Tetragonal Cs5CuO2Te from first principles

The starting structure is a calculated one from the Alexandria database (agm002363800).

Our DFT code relaxed the cell in r2SCAN, with our DFT code's soft PAW datasets, plane waves to 500 eV, Gaussian smearing of 0.02 eV. That geometry also served for the hybrid HSE06 (VASP). A copy was also relaxed with PBEsol (our DFT code) and LDA+U (GPAW; U = 5.0 eV on Cu 3d).

Computing times, on virtual CPUs of a shared AMD EPYC server
Method | k-points | One run
r2SCAN (our DFT code) | 5×5×3 | 35 s on 1 CPU
PBEsol (our DFT code) | 5×5×3 | 21 s on 1 CPU
LDA+U (GPAW) | 5×5×3 | not given
MN15-L (VASP) | 5×5×3 | not given
r2SCAN+D3(BJ)-ATM (our DFT code) | 5×5×3 | 28 s on 1 CPU
TPSSh (VASP) | 3×3×2 | not given
HSE06 (VASP) | 3×3×2 | not given
One run is the wall time to compute the 9-atom cell from scratch, at fixed geometry with those k-points, plus any analysis of its bands, orbitals and charges, which differs between methods.

Spin-orbit coupling is left out of the properties listed below, though the crystal holds Te.

data_Cs5CuO2Te
_symmetry_space_group_name_H-M 'P4/mmm'
_symmetry_Int_Tables_number 123
_cell_length_a 5.973
_cell_length_b 5.973
_cell_length_c 9.538
_cell_angle_alpha 90
_cell_angle_beta 90
_cell_angle_gamma 90
loop_
_atom_site_label
_atom_site_fract_x
_atom_site_fract_y
_atom_site_fract_z
O1 0 0 0.3126
Cu1 0 0 0.5
Te1 0.5 0.5 0
Cs1 0 0 0
Cs2 0 0.5 0.2742

At 0 K, r2SCAN finds no imaginary vibration at the zone centre, though the machine-learned potential MACE-MPA-0 finds a vibration that is very soft or unstable.

Property | Method and value
Band gap (eV) | r2SCAN gives 0.94, HSE06 gives 1.92, PBEsol gives 0.75, LDA+U gives 0.96
Formation energy (eV/atom) | r2SCAN gives −1.203, PBEsol gives −1.075
Volume per atom (Å³) | r2SCAN gives 37.80, PBEsol gives 36.21, LDA+U gives 34.39
Bulk modulus (GPa) | PBEsol gives 20
Harmonic-mean electron mass (m_e) | r2SCAN gives 0.568, PBEsol gives 0.482
Shear modulus (GPa) | PBEsol gives 7

In r2SCAN the gap is nearly direct; the valence edge is mainly O p and Cu d. MN15-L typically makes a semiconductor's gap 0.5 eV too narrow. MN15-L in the program VASP disagrees on the band gap, giving 0.00 eV.